Relaxed structures: YZn

In YZn, every Zn atom was replaced by Au or Hg. Each began in the structure of YZn, and the atoms and the lattice relaxed within its symmetry.

YAu (Pm-3m), held on the lattice of YZn, relaxed in PBEsol (VASP):
{"group": "Pm-3m", "cell": {"a": 3.52}, "sites": [["Au", "1b", 0.5, 0.5, 0.5], ["Y", "1a", 0, 0, 0]]}

YAu (Pm-3m), held on the lattice of YZn, relaxed in PBE (GPAW):
{"group": "Pm-3m", "cell": {"a": 3.576}, "sites": [["Au", "1b", 0.5, 0.5, 0.5], ["Y", "1a", 0, 0, 0]]}

YAu (Pm-3m), held on the lattice of YZn, relaxed in r2SCAN (GPAW):
{"group": "Pm-3m", "cell": {"a": 3.563}, "sites": [["Au", "1b", 0.5, 0.5, 0.5], ["Y", "1a", 0, 0, 0]]}
